Relaxed structures: Nb6AlSiC4

In Nb6AlSiC4, one Al atom in 4 was replaced by Zn or Pb. All runs used one cell of 48 atoms, in which the atoms and the lattice relaxed.

Zn substituting for Al in Nb6AlSiC4 (P-6m2), 1 in 4, relaxed in PBE:
{"group": "P-6m2", "cell": {"a": 6.268, "c": 18.741}, "sites": [["Al", "3j", 0.5003, 0.0006, 0], ["C", "2h", "1/3", "2/3", 0.3261], ["C", "2i", "2/3", "1/3", 0.1847], ["C", "6n", 0.1666, 0.3333, 0.185], ["C", "6n", 0.3334, 0.1667, 0.3261], ["Nb", "2g", 0, 0, 0.2548], ["Nb", "2h", "1/3", "2/3", 0.1205], ["Nb", "2i", "2/3", "1/3", 0.3934], ["Nb", "6n", 0.1666, 0.3332, 0.3932], ["Nb", "6n", 0.3332, 0.1666, 0.1205], ["Nb", "6n", 0.5001, 0.0001, 0.2548], ["Si", "1b", 0, 0, 0.5], ["Si", "3k", 0.0007, 0.5003, 0.5], ["Zn", "1a", 0, 0, 0]]}

Pb substituting for Al in Nb6AlSiC4 (P-6m2), 1 in 4, relaxed in PBE:
{"group": "P-6m2", "cell": {"a": 6.288, "c": 18.83}, "sites": [["Al", "3j", 0.5015, 0.0031, 0], ["C", "2h", "1/3", "2/3", 0.3278], ["C", "2i", "2/3", "1/3", 0.1881], ["C", "6n", 0.1669, 0.3339, 0.1875], ["C", "6n", 0.333, 0.1665, 0.3277], ["Nb", "2g", 0, 0, 0.2574], ["Nb", "2h", "1/3", "2/3", 0.1217], ["Nb", "2i", "2/3", "1/3", 0.3937], ["Nb", "6n", 0.001, 0.5005, 0.2573], ["Nb", "6n", 0.1667, 0.3334, 0.394], ["Nb", "6n", 0.3361, 0.168, 0.1238], ["Pb", "1a", 0, 0, 0], ["Si", "1b", 0, 0, 0.5], ["Si", "3k", 0.5002, 0.0003, 0.5]]}
